Relaxed structures: Au2CuSn4

Biaxial strain was applied to Au2CuSn4 in the (010) plane. Positive strain is tensile. Indices refer to the conventional cell of the ordered crystal (C2/m). The atoms and the rest of the lattice relaxed, so that the only stress is the imposed one.

Au2CuSn4 (C2/m), +1.5% biaxial strain in the (010) plane, relaxed in r2SCAN (VASP):
{"group": "C2/m", "cell": {"a": 12.966, "b": 4.123, "c": 7.187, "beta": 123.6}, "sites": [["Au", "4i", 0.25, 0, 0.2572], ["Cu", "2a", 0, 0, 0], ["Sn", "4i", 0.1082, 0, 0.4536], ["Sn", "4i", 0.1128, 0.5, 0.935]]}

Au2CuSn4 (C2/m), +1.5% biaxial strain in the (010) plane, relaxed in PBEsol (Quantum ESPRESSO):
{"group": "C2/m", "cell": {"a": 12.861, "b": 4.081, "c": 7.122, "beta": 123.52}, "sites": [["Au", "4i", 0.2484, 0, 0.2405], ["Cu", "2a", 0, 0, 0], ["Sn", "4i", 0.1077, 0, 0.7608], ["Sn", "4i", 0.1119, 0.5, 0.2931]]}

Au2CuSn4 (C2/m), +3% biaxial strain in the (010) plane, relaxed in r2SCAN (VASP) (doubtful):
{"group": "C2/m", "cell": {"a": 13.158, "b": 4.034, "c": 7.293, "beta": 123.6}, "sites": [["Au", "4i", 0.2479, 0, 0.2543], ["Cu", "2a", 0, 0, 0], ["Sn", "4i", 0.1087, 0, 0.4504], ["Sn", "4i", 0.1123, 0.5, 0.9279]]}

Au2CuSn4 (C2/m), +3% biaxial strain in the (010) plane, relaxed in PBEsol (Quantum ESPRESSO):
{"group": "C2/m", "cell": {"a": 13.051, "b": 3.993, "c": 7.227, "beta": 123.52}, "sites": [["Au", "4i", 0.2462, 0, 0.239], ["Cu", "2a", 0, 0, 0], ["Sn", "4i", 0.108, 0, 0.7643], ["Sn", "4i", 0.1116, 0.5, 0.2992]]}

Au2CuSn4 (C2/m), +4.5% biaxial strain in the (010) plane, relaxed in r2SCAN (VASP) (doubtful):
{"group": "C2/m", "cell": {"a": 13.349, "b": 3.974, "c": 7.399, "beta": 123.6}, "sites": [["Au", "4i", 0.2468, 0, 0.2518], ["Cu", "2a", 0, 0, 0], ["Sn", "4i", 0.1108, 0, 0.4481], ["Sn", "4i", 0.1123, 0.5, 0.9241]]}

Au2CuSn4 (C2/m), +4.5% biaxial strain in the (010) plane, relaxed in PBEsol (Quantum ESPRESSO):
{"group": "C2/m", "cell": {"a": 13.241, "b": 3.925, "c": 7.333, "beta": 123.52}, "sites": [["Au", "4i", 0.2446, 0, 0.2385], ["Cu", "2a", 0, 0, 0], ["Sn", "4i", 0.1094, 0, 0.7691], ["Sn", "4i", 0.1116, 0.5, 0.3038]]}

Au2CuSn4 (C2/m), +4.5% biaxial strain in the (010) plane, other dimensions held, relaxed in r2SCAN (VASP) (doubtful):
{"group": "C2/m", "cell": {"a": 13.349, "b": 4.186, "c": 7.399, "beta": 123.6}, "sites": [["Au", "4i", 0.2497, 0, 0.253], ["Cu", "2a", 0, 0, 0], ["Sn", "4i", 0.1151, 0.5, 0.9392], ["Sn", "4i", 0.1171, 0, 0.4543]]}

Au2CuSn4 (C2/m), +4.5% biaxial strain in the (010) plane, other dimensions held, relaxed in PBEsol (Quantum ESPRESSO):
{"group": "C2/m", "cell": {"a": 13.241, "b": 4.152, "c": 7.333, "beta": 123.52}, "sites": [["Au", "4i", 0.2478, 0, 0.2442], ["Cu", "2a", 0, 0, 0], ["Sn", "4i", 0.1138, 0.5, 0.293], ["Sn", "4i", 0.1155, 0, 0.7753]]}
